Relaxed structures: Sr2TiNbO6

A uniaxial stress strained Sr2TiNbO6 along [100]. Positive strain is tensile. The atoms and the rest of the lattice relaxed, so that the only stress is the imposed one.

Sr2TiNbO6 (P4/mmm), +0.5% uniaxial strain along [100], relaxed in PBE (VASP):
{"group": "Pmmm", "cell": {"a": 4.003, "b": 4.027, "c": 7.998}, "sites": [["Nb", "1a", 0, 0, 0], ["O", "1b", 0.5, 0, 0], ["O", "1d", 0.5, 0, 0.5], ["O", "1e", 0, 0.5, 0], ["O", "1g", 0, 0.5, 0.5], ["O", "2q", 0, 0, 0.251], ["Sr", "2t", 0.5, 0.5, 0.2655], ["Ti", "1c", 0, 0, 0.5]]}

Sr2TiNbO6 (P4/mmm), +1% uniaxial strain along [100], relaxed in PBE (VASP):
{"group": "Pmmm", "cell": {"a": 3.999, "b": 4.047, "c": 7.989}, "sites": [["Nb", "1a", 0, 0, 0], ["O", "1b", 0.5, 0, 0], ["O", "1d", 0.5, 0, 0.5], ["O", "1e", 0, 0.5, 0], ["O", "1g", 0, 0.5, 0.5], ["O", "2q", 0, 0, 0.2511], ["Sr", "2t", 0.5, 0.5, 0.2655], ["Ti", "1c", 0, 0, 0.5]]}

Sr2TiNbO6 (P4/mmm), +1.5% uniaxial strain along [100], relaxed in PBE (VASP):
{"group": "Pmmm", "cell": {"a": 3.995, "b": 4.067, "c": 7.981}, "sites": [["Nb", "1a", 0, 0, 0], ["O", "1b", 0.5, 0, 0], ["O", "1d", 0.5, 0, 0.5], ["O", "1e", 0, 0.5, 0], ["O", "1g", 0, 0.5, 0.5], ["O", "2q", 0, 0, 0.2511], ["Sr", "2t", 0.5, 0.5, 0.2654], ["Ti", "1c", 0, 0, 0.5]]}

Sr2TiNbO6 (P4/mmm), +1.5% uniaxial strain along [100], other dimensions held, relaxed in PBE (VASP):
{"group": "Pmmm", "cell": {"a": 4.007, "b": 4.067, "c": 8.007}, "sites": [["Nb", "1a", 0, 0, 0], ["O", "1b", 0.5, 0, 0], ["O", "1d", 0.5, 0, 0.5], ["O", "1e", 0, 0.5, 0], ["O", "1g", 0, 0.5, 0.5], ["O", "2q", 0, 0, 0.2509], ["Sr", "2t", 0.5, 0.5, 0.2656], ["Ti", "1c", 0, 0, 0.5]]}
